Co2Ni5Ir (I4/mmm)

Co2Ni5Ir was modelled from FeIr3 (Pm-3m) by replacing Fe by Co, then replacing 83.3% of the Ir by Ni in an ordered pattern.

Method
r2SCAN: meta-GGA DFT (VASP), gave the structure
PBEsol: plane-wave DFT (Quantum ESPRESSO), relaxed for itself
PET-OMat-S: machine-learned potential, relaxed for itself

Computing times, on virtual CPUs of a shared Intel Xeon server
Method | k-points | One run
r2SCAN (VASP) | 10×10×10 | not given
r2SCAN (GPAW) | 10×10×10 | 20 min on 8 CPUs
PBEsol (Quantum ESPRESSO) | 10×10×10 | not given
PET-OMat-S | n/a | under 1 s on 1 CPU
PBEsol+DMFT (w2dynamics) | 12×12×12 | not given
One run is the wall time to compute the 8-atom cell from scratch, at fixed geometry with those k-points, plus any analysis of its bands, orbitals and charges, which differs between methods. DMFT's k-points and times are for primitive cells, which can have fewer atoms, and one run covers its bands and all the iterations of its loop.

r2SCAN tends to overstate a metal's moments. The density of states is a broadened average over interpolated bands, and can be 20% or more from the value at the Fermi level itself. The spins were started parallel, and another order may lie lower.

Properties
Property | r2SCAN | PBEsol | PET-OMat-S
Formation energy (eV/atom) | −0.007 | 0.026 | 0.022
Spin moment per atom (μB) | 1.06 | 0.95 | n/a
Volume per atom (Å³) | 11.27 | 11.00 | 11.41
Bulk modulus (GPa) | n/a | n/a | 193
Density of states within 0.4 eV of E_F (states/eV per atom) | 0.96 | 1.33 | n/a

It has no band gap in r2SCAN, and the states at the Fermi level are mainly Ni d and Co d. Dynamical mean-field theory (PBEsol+DMFT in w2dynamics; U = 7.3 eV and J = 0.88 eV on Co d; U = 8.5 eV and J = 0.93 eV on Ni d) describes the paramagnet at 600 K. Such results depend on U and J. The paramagnet is a metal whose quasiparticles are damped, so its mass enhancement is rough. It has a mass enhancement of 2.3 and unscreened d moments of up to 1.1 μB.

Stability
At 0 K, PET-OMat-S finds no imaginary vibration in a supercell of 64 atoms.

Structure
{"space_group": "I4/mmm (No. 139)", "abc_angstrom": [4.982, 4.982, 7.268], "angles": [90, 90, 90], "sites": [["Co", "4c", 0, 0.5, 0], ["Ni", "8f", 0.25, 0.25, 0.25], ["Ni", "2a", 0, 0, 0], ["Ir", "2b", 0, 0, 0.5]]}